Relaxed structures: SiGeO4

In SiGeO4, every Si atom was replaced by C, Ti or Sn. Each began in the structure of SiGeO4, and the atoms and the lattice relaxed within its symmetry.

GeCO4 (I-4), relaxed in PBEsol (GPAW):
{"group": "I-4", "cell": {"a": 4.471, "c": 6.613}, "sites": [["C", "2a", 0, 0, 0], ["Ge", "2d", 0, 0.5, 0.75], ["O", "8g", 0.1693, 0.801, 0.8855]]}

GeCO4 (I-4), relaxed in r2SCAN (VASP):
{"group": "I-4", "cell": {"a": 4.457, "c": 6.638}, "sites": [["C", "2a", 0, 0, 0], ["Ge", "2d", 0, 0.5, 0.75], ["O", "8g", 0.1654, 0.7977, 0.8851]]}

TiGeO4 (I-4), relaxed in HSE06 (VASP):
{"group": "I-4", "cell": {"a": 5.644, "c": 8.095}, "sites": [["Ge", "2d", 0, 0.5, 0.75], ["O", "8g", 0.0534, 0.7452, 0.8729], ["Ti", "2a", 0, 0, 0]]}

TiGeO4 (I-4), relaxed in PBEsol (GPAW):
{"group": "I-4", "cell": {"a": 5.527, "c": 8.114}, "sites": [["Ge", "2d", 0, 0.5, 0.75], ["O", "8g", 0.0885, 0.746, 0.8738], ["Ti", "2a", 0, 0, 0]]}

SnGeO4 (I-4), relaxed in HSE06 (VASP):
{"group": "I-4", "cell": {"a": 5.451, "c": 7.914}, "sites": [["Ge", "2d", 0, 0.5, 0.75], ["O", "8g", 0.1341, 0.7316, 0.8697], ["Sn", "2a", 0, 0, 0]]}

SnGeO4 (I-4), relaxed in PBEsol (GPAW):
{"group": "I-4", "cell": {"a": 5.406, "c": 7.671}, "sites": [["Ge", "2d", 0, 0.5, 0.75], ["O", "8g", 0.1561, 0.731, 0.8714], ["Sn", "2a", 0, 0, 0]]}

SnGeO4 (I-4), relaxed in r2SCAN (VASP):
{"group": "I-4", "cell": {"a": 5.401, "c": 7.753}, "sites": [["Ge", "2d", 0, 0.5, 0.75], ["O", "8g", 0.1496, 0.7298, 0.8704], ["Sn", "2a", 0, 0, 0]]}

TiGeO4 (I-4), held on the lattice of SiGeO4, relaxed in HSE06 (VASP):
{"group": "I-4", "cell": {"a": 5.042, "c": 7.471}, "sites": [["Ge", "2d", 0, 0.5, 0.75], ["O", "8g", 0.1592, 0.7425, 0.8737], ["Ti", "2a", 0, 0, 0]]}

TiGeO4 (I-4), held on the lattice of SiGeO4, relaxed in PBEsol (GPAW):
{"group": "I-4", "cell": {"a": 4.974, "c": 7.456}, "sites": [["Ge", "2d", 0, 0.5, 0.75], ["O", "8g", 0.1761, 0.7441, 0.8743], ["Ti", "2a", 0, 0, 0]]}

TiGeO4 (I-4), held on the lattice of SiGeO4, relaxed in r2SCAN (VASP):
{"group": "I-4", "cell": {"a": 4.969, "c": 7.453}, "sites": [["Ge", "2d", 0, 0.5, 0.75], ["O", "8g", 0.1726, 0.7419, 0.8737], ["Ti", "2a", 0, 0, 0]]}
